Relaxed structures: Sc5Rh4Cu

Shear strain was applied to Sc5Rh4Cu between [100] and [001]. The strain is the decrease of the right angle between them, in hundredths of a radian. Only the atoms relaxed in the strained cells.

Sc5Rh4Cu (P4/mmm), relaxed in r2SCAN (VASP):
{"group": "P4/mmm", "cell": {"a": 3.201, "c": 16.346}, "sites": [["Cu", "1d", 0.5, 0.5, 0.5], ["Rh", "2h", 0.5, 0.5, 0.0993], ["Rh", "2h", 0.5, 0.5, 0.2986], ["Sc", "1a", 0, 0, 0], ["Sc", "2g", 0, 0, 0.1987], ["Sc", "2g", 0, 0, 0.3981]]}

Sc5Rh4Cu (P4/mmm), relaxed in optPBE-vdW (VASP):
{"group": "P4/mmm", "cell": {"a": 3.219, "c": 16.426}, "sites": [["Cu", "1d", 0.5, 0.5, 0.5], ["Rh", "2h", 0.5, 0.5, 0.0993], ["Rh", "2h", 0.5, 0.5, 0.2987], ["Sc", "1a", 0, 0, 0], ["Sc", "2g", 0, 0, 0.1985], ["Sc", "2g", 0, 0, 0.3976]]}

Sc5Rh4Cu (P4/mmm), +1.5% shear strain between [100] and [001], relaxed in r2SCAN (VASP):
{"group": "P2/m", "cell": {"a": 3.201, "b": 3.201, "c": 16.346, "beta": 90.86}, "sites": [["Cu", "1h", 0.5, 0.5, 0.5], ["Rh", "2n", 0.4992, 0.5, 0.7014], ["Rh", "2n", 0.4995, 0.5, 0.9007], ["Sc", "1a", 0, 0, 0], ["Sc", "2m", 0.0007, 0, 0.6019], ["Sc", "2m", 0.0008, 0, 0.1987]]}

Sc5Rh4Cu (P4/mmm), +1.5% shear strain between [100] and [001], relaxed in PBEsol (VASP):
{"group": "P2/m", "cell": {"a": 3.173, "b": 3.173, "c": 16.201, "beta": 90.86}, "sites": [["Cu", "1h", 0.5, 0.5, 0.5], ["Rh", "2n", 0.4993, 0.5, 0.7013], ["Rh", "2n", 0.4997, 0.5, 0.9007], ["Sc", "1a", 0, 0, 0], ["Sc", "2m", 0.0005, 0, 0.1987], ["Sc", "2m", 0.0008, 0, 0.602]]}

Sc5Rh4Cu (P4/mmm), +1.5% shear strain between [100] and [001], relaxed in optPBE-vdW (VASP):
{"group": "P2/m", "cell": {"a": 3.219, "b": 3.219, "c": 16.427, "beta": 90.86}, "sites": [["Cu", "1h", 0.5, 0.5, 0.5], ["Rh", "2n", 0.4991, 0.5, 0.7013], ["Rh", "2n", 0.4995, 0.5, 0.9007], ["Sc", "1a", 0, 0, 0], ["Sc", "2m", 0.0007, 0, 0.6023], ["Sc", "2m", 0.0008, 0, 0.1985]]}

Sc5Rh4Cu (P4/mmm), +3% shear strain between [100] and [001], relaxed in r2SCAN (VASP):
{"group": "P2/m", "cell": {"a": 3.201, "b": 3.201, "c": 16.347, "beta": 91.72}, "sites": [["Cu", "1h", 0.5, 0.5, 0.5], ["Rh", "2n", 0.4984, 0.5, 0.7014], ["Rh", "2n", 0.4991, 0.5, 0.9007], ["Sc", "1a", 0, 0, 0], ["Sc", "2m", 0.0014, 0, 0.6019], ["Sc", "2m", 0.0016, 0, 0.1988]]}

Sc5Rh4Cu (P4/mmm), +3% shear strain between [100] and [001], relaxed in PBEsol (VASP):
{"group": "P2/m", "cell": {"a": 3.173, "b": 3.173, "c": 16.203, "beta": 91.72}, "sites": [["Cu", "1h", 0.5, 0.5, 0.5], ["Rh", "2n", 0.4985, 0.5, 0.7013], ["Rh", "2n", 0.4993, 0.5, 0.9007], ["Sc", "1a", 0, 0, 0], ["Sc", "2m", 0.0013, 0, 0.1987], ["Sc", "2m", 0.0016, 0, 0.602]]}

Sc5Rh4Cu (P4/mmm), +3% shear strain between [100] and [001], relaxed in optPBE-vdW (VASP):
{"group": "P2/m", "cell": {"a": 3.22, "b": 3.219, "c": 16.428, "beta": 91.72}, "sites": [["Cu", "1h", 0.5, 0.5, 0.5], ["Rh", "2n", 0.4984, 0.5, 0.7013], ["Rh", "2n", 0.4991, 0.5, 0.9007], ["Sc", "1a", 0, 0, 0], ["Sc", "2m", 0.0015, 0, 0.1985], ["Sc", "2m", 0.0015, 0, 0.6023]]}

Sc5Rh4Cu (P4/mmm), +4.5% shear strain between [100] and [001], relaxed in r2SCAN (VASP):
{"group": "P2/m", "cell": {"a": 3.202, "b": 3.201, "c": 16.35, "beta": 92.58}, "sites": [["Cu", "1h", 0.5, 0.5, 0.5], ["Rh", "2n", 0.4978, 0.5, 0.7014], ["Rh", "2n", 0.4987, 0.5, 0.9007], ["Sc", "1a", 0, 0, 0], ["Sc", "2m", 0.0022, 0, 0.1988], ["Sc", "2m", 0.0024, 0, 0.6018]]}

Sc5Rh4Cu (P4/mmm), +4.5% shear strain between [100] and [001], relaxed in PBEsol (VASP):
{"group": "P2/m", "cell": {"a": 3.173, "b": 3.173, "c": 16.205, "beta": 92.58}, "sites": [["Cu", "1h", 0.5, 0.5, 0.5], ["Rh", "2n", 0.4977, 0.5, 0.7014], ["Rh", "2n", 0.4989, 0.5, 0.9007], ["Sc", "1a", 0, 0, 0], ["Sc", "2m", 0.002, 0, 0.1987], ["Sc", "2m", 0.0025, 0, 0.6019]]}

Sc5Rh4Cu (P4/mmm), +4.5% shear strain between [100] and [001], relaxed in optPBE-vdW (VASP):
{"group": "P2/m", "cell": {"a": 3.22, "b": 3.219, "c": 16.431, "beta": 92.58}, "sites": [["Cu", "1h", 0.5, 0.5, 0.5], ["Rh", "2n", 0.4977, 0.5, 0.7013], ["Rh", "2n", 0.4987, 0.5, 0.9007], ["Sc", "1a", 0, 0, 0], ["Sc", "2m", 0.0022, 0, 0.1985], ["Sc", "2m", 0.0024, 0, 0.6023]]}
